Relaxed structures: K3ScCl6

In K3ScCl6, one Sc atom in 4 was replaced by Ti, Y or Pb. All runs used one cell of 40 atoms, in which the atoms and the lattice relaxed.

K3ScCl6 (R-3), relaxed in r2SCAN:
{"group": "R-3", "cell": {"a": 7.699, "c": 17.775}, "sites": [["Cl", "18f", 0.0429, 0.7597, 0.5815], ["K", "3a", 0, 0, 0], ["K", "6c", 0, 0, 0.2729], ["Sc", "3b", 0, 0, 0.5]]}

K3ScCl6 (R-3), relaxed in r2SCAN+rVV10:
{"group": "R-3", "cell": {"a": 7.65, "c": 17.435}, "sites": [["Cl", "18f", 0.044, 0.7589, 0.5824], ["K", "3a", 0, 0, 0], ["K", "6c", 0, 0, 0.2692], ["Sc", "3b", 0, 0, 0.5]]}

K3ScCl6 (R-3), relaxed in r2SCANh:
{"group": "R-3", "cell": {"a": 7.693, "c": 17.766}, "sites": [["Cl", "18f", 0.0428, 0.7598, 0.5815], ["K", "3a", 0, 0, 0], ["K", "6c", 0, 0, 0.273], ["Sc", "3b", 0, 0, 0.5]]}

Ti substituting for Sc in K3ScCl6 (R-3), 1 in 4, spin-polarized, relaxed in HSE06:
{"group": "R-3", "cell": {"a": 15.439, "c": 17.984}, "sites": [["Cl", "18f", 0.0209, 0.6408, 0.4191], ["Cl", "18f", 0.0223, 0.1396, 0.4225], ["Cl", "18f", 0.0254, 0.212, 0.7533], ["Cl", "18f", 0.0463, 0.8525, 0.9146], ["K", "3a", 0, 0, 0], ["K", "6c", 0, 0, 0.2789], ["K", "9e", 0, 0.5, 0], ["K", "18f", 0.0017, 0.5008, 0.2741], ["Sc", "9d", 0, 0.5, 0.5], ["Ti", "3b", 0, 0, 0.5]]}

Ti substituting for Sc in K3ScCl6 (R-3), 1 in 4, spin-polarized, relaxed in PBEsol:
{"group": "R-3", "cell": {"a": 15.263, "c": 17.575}, "sites": [["Cl", "18f", 0.021, 0.6414, 0.4179], ["Cl", "18f", 0.0231, 0.1403, 0.4218], ["Cl", "18f", 0.0249, 0.2113, 0.7522], ["Cl", "18f", 0.0458, 0.8523, 0.9161], ["K", "3a", 0, 0, 0], ["K", "6c", 0, 0, 0.2791], ["K", "9e", 0, 0.5, 0], ["K", "18f", 0.0021, 0.5011, 0.2733], ["Sc", "9d", 0, 0.5, 0.5], ["Ti", "3b", 0, 0, 0.5]]}

Ti substituting for Sc in K3ScCl6 (R-3), 1 in 4, spin-polarized, relaxed in r2SCAN:
{"group": "R-3", "cell": {"a": 15.38, "c": 17.657}, "sites": [["Cl", "18f", 0.0222, 0.6418, 0.4178], ["Cl", "18f", 0.0242, 0.2118, 0.7524], ["Cl", "18f", 0.0242, 0.1411, 0.4215], ["Cl", "18f", 0.0463, 0.8532, 0.9161], ["K", "3a", 0, 0, 0], ["K", "6c", 0, 0, 0.2764], ["K", "9e", 0, 0.5, 0], ["K", "18f", 0.0021, 0.5009, 0.2709], ["Sc", "9d", 0, 0.5, 0.5], ["Ti", "3b", 0, 0, 0.5]]}

Ti substituting for Sc in K3ScCl6 (R-3), 1 in 4, spin-polarized, relaxed in r2SCAN+rVV10:
{"group": "R-3", "cell": {"a": 15.28, "c": 17.327}, "sites": [["Cl", "18f", 0.0227, 0.6426, 0.4167], ["Cl", "18f", 0.0229, 0.2111, 0.7519], ["Cl", "18f", 0.0251, 0.1422, 0.4207], ["Cl", "18f", 0.0457, 0.8532, 0.9171], ["K", "3a", 0, 0, 0], ["K", "6c", 0, 0, 0.2729], ["K", "9e", 0, 0.5, 0], ["K", "18f", 0.0024, 0.5009, 0.2672], ["Sc", "9d", 0, 0.5, 0.5], ["Ti", "3b", 0, 0, 0.5]]}

Ti substituting for Sc in K3ScCl6 (R-3), 1 in 4, spin-polarized, relaxed in r2SCANh:
{"group": "R-3", "cell": {"a": 15.367, "c": 17.66}, "sites": [["Cl", "18f", 0.0221, 0.6417, 0.4178], ["Cl", "18f", 0.024, 0.141, 0.4215], ["Cl", "18f", 0.0242, 0.2119, 0.7524], ["Cl", "18f", 0.0463, 0.8531, 0.916], ["K", "3a", 0, 0, 0], ["K", "6c", 0, 0, 0.2762], ["K", "9e", 0, 0.5, 0], ["K", "18f", 0.0021, 0.5009, 0.2711], ["Sc", "9d", 0, 0.5, 0.5], ["Ti", "3b", 0, 0, 0.5]]}

Y substituting for Sc in K3ScCl6 (R-3), 1 in 4, relaxed in HSE06:
{"group": "R-3", "cell": {"a": 15.521, "c": 18.27}, "sites": [["Cl", "18f", 0.0158, 0.1441, 0.4148], ["Cl", "18f", 0.0189, 0.6399, 0.421], ["Cl", "18f", 0.028, 0.2151, 0.7522], ["Cl", "18f", 0.0471, 0.856, 0.9121], ["K", "3a", 0, 0, 0], ["K", "6c", 0, 0, 0.2722], ["K", "9e", 0, 0.5, 0], ["K", "18f", 0.0047, 0.5024, 0.7212], ["Sc", "9d", 0, 0.5, 0.5], ["Y", "3b", 0, 0, 0.5]]}

Y substituting for Sc in K3ScCl6 (R-3), 1 in 4, relaxed in PBEsol:
{"group": "R-3", "cell": {"a": 15.34, "c": 17.881}, "sites": [["Cl", "18f", 0.0151, 0.1442, 0.4135], ["Cl", "18f", 0.0193, 0.6404, 0.4197], ["Cl", "18f", 0.0271, 0.2148, 0.7512], ["Cl", "18f", 0.0466, 0.8564, 0.9129], ["K", "3a", 0, 0, 0], ["K", "6c", 0, 0, 0.2721], ["K", "9e", 0, 0.5, 0], ["K", "18f", 0.0052, 0.503, 0.7217], ["Sc", "9d", 0, 0.5, 0.5], ["Y", "3b", 0, 0, 0.5]]}

Y substituting for Sc in K3ScCl6 (R-3), 1 in 4, relaxed in r2SCAN:
{"group": "R-3", "cell": {"a": 15.461, "c": 17.96}, "sites": [["Cl", "18f", 0.0158, 0.1448, 0.4135], ["Cl", "18f", 0.0204, 0.6411, 0.4199], ["Cl", "18f", 0.0269, 0.2156, 0.7509], ["Cl", "18f", 0.0474, 0.8579, 0.9129], ["K", "3a", 0, 0, 0], ["K", "6c", 0, 0, 0.2697], ["K", "9e", 0, 0.5, 0], ["K", "18f", 0.0056, 0.5031, 0.7239], ["Sc", "9d", 0, 0.5, 0.5], ["Y", "3b", 0, 0, 0.5]]}

Y substituting for Sc in K3ScCl6 (R-3), 1 in 4, relaxed in r2SCAN+rVV10:
{"group": "R-3", "cell": {"a": 15.362, "c": 17.617}, "sites": [["Cl", "18f", 0.0157, 0.1456, 0.4127], ["Cl", "18f", 0.0211, 0.6425, 0.4194], ["Cl", "18f", 0.0263, 0.2155, 0.7496], ["Cl", "18f", 0.0475, 0.8592, 0.9136], ["K", "3a", 0, 0, 0], ["K", "6c", 0, 0, 0.2661], ["K", "9e", 0, 0.5, 0], ["K", "18f", 0.0063, 0.5033, 0.7276], ["Sc", "9d", 0, 0.5, 0.5], ["Y", "3b", 0, 0, 0.5]]}

Y substituting for Sc in K3ScCl6 (R-3), 1 in 4, relaxed in r2SCANh:
{"group": "R-3", "cell": {"a": 15.448, "c": 17.954}, "sites": [["Cl", "18f", 0.0157, 0.1447, 0.4135], ["Cl", "18f", 0.0202, 0.641, 0.4199], ["Cl", "18f", 0.027, 0.2157, 0.7509], ["Cl", "18f", 0.0474, 0.8578, 0.9128], ["K", "3a", 0, 0, 0], ["K", "6c", 0, 0, 0.2698], ["K", "9e", 0, 0.5, 0], ["K", "18f", 0.0056, 0.503, 0.7238], ["Sc", "9d", 0, 0.5, 0.5], ["Y", "3b", 0, 0, 0.5]]}

Pb substituting for Sc in K3ScCl6 (R-3), 1 in 4, spin-polarized, relaxed in HSE06:
{"group": "R-3", "cell": {"a": 15.568, "c": 18.271}, "sites": [["Cl", "18f", 0.0124, 0.145, 0.4127], ["Cl", "18f", 0.0198, 0.6391, 0.4201], ["Cl", "18f", 0.0273, 0.2155, 0.753], ["Cl", "18f", 0.0471, 0.8561, 0.9119], ["K", "3a", 0, 0, 0], ["K", "6c", 0, 0, 0.2733], ["K", "9e", 0, 0.5, 0], ["K", "18f", 0.0074, 0.506, 0.7212], ["Pb", "3b", 0, 0, 0.5], ["Sc", "9d", 0, 0.5, 0.5]]}

Pb substituting for Sc in K3ScCl6 (R-3), 1 in 4, spin-polarized, relaxed in PBEsol:
{"group": "R-3", "cell": {"a": 15.392, "c": 17.894}, "sites": [["Cl", "18f", 0.0109, 0.1452, 0.4104], ["Cl", "18f", 0.0205, 0.6393, 0.4184], ["Cl", "18f", 0.0263, 0.2158, 0.7521], ["Cl", "18f", 0.0466, 0.8569, 0.9123], ["K", "3a", 0, 0, 0], ["K", "6c", 0, 0, 0.2725], ["K", "9e", 0, 0.5, 0], ["K", "18f", 0.0084, 0.5072, 0.7214], ["Pb", "3b", 0, 0, 0.5], ["Sc", "9d", 0, 0.5, 0.5]]}

Pb substituting for Sc in K3ScCl6 (R-3), 1 in 4, spin-polarized, relaxed in r2SCAN:
{"group": "R-3", "cell": {"a": 15.508, "c": 17.959}, "sites": [["Cl", "18f", 0.012, 0.1457, 0.4111], ["Cl", "18f", 0.0216, 0.6399, 0.4184], ["Cl", "18f", 0.0256, 0.2159, 0.7522], ["Cl", "18f", 0.0472, 0.8577, 0.9127], ["K", "3a", 0, 0, 0], ["K", "6c", 0, 0, 0.2708], ["K", "9e", 0, 0.5, 0], ["K", "18f", 0.0083, 0.5072, 0.7238], ["Pb", "3b", 0, 0, 0.5], ["Sc", "9d", 0, 0.5, 0.5]]}

Pb substituting for Sc in K3ScCl6 (R-3), 1 in 4, spin-polarized, relaxed in r2SCAN+rVV10:
{"group": "R-3", "cell": {"a": 15.404, "c": 17.632}, "sites": [["Cl", "18f", 0.012, 0.1466, 0.4106], ["Cl", "18f", 0.0227, 0.6412, 0.4177], ["Cl", "18f", 0.0246, 0.2156, 0.7513], ["Cl", "18f", 0.0472, 0.8588, 0.9135], ["K", "3a", 0, 0, 0], ["K", "6c", 0, 0, 0.2681], ["K", "9e", 0, 0.5, 0], ["K", "18f", 0.009, 0.5077, 0.7273], ["Pb", "3b", 0, 0, 0.5], ["Sc", "9d", 0, 0.5, 0.5]]}

Pb substituting for Sc in K3ScCl6 (R-3), 1 in 4, spin-polarized, relaxed in r2SCANh:
{"group": "R-3", "cell": {"a": 15.49, "c": 17.96}, "sites": [["Cl", "18f", 0.0124, 0.1455, 0.4114], ["Cl", "18f", 0.0214, 0.64, 0.4187], ["Cl", "18f", 0.0259, 0.216, 0.752], ["Cl", "18f", 0.0473, 0.8577, 0.9127], ["K", "3a", 0, 0, 0], ["K", "6c", 0, 0, 0.271], ["K", "9e", 0, 0.5, 0], ["K", "18f", 0.0081, 0.5068, 0.7237], ["Pb", "3b", 0, 0, 0.5], ["Sc", "9d", 0, 0.5, 0.5]]}
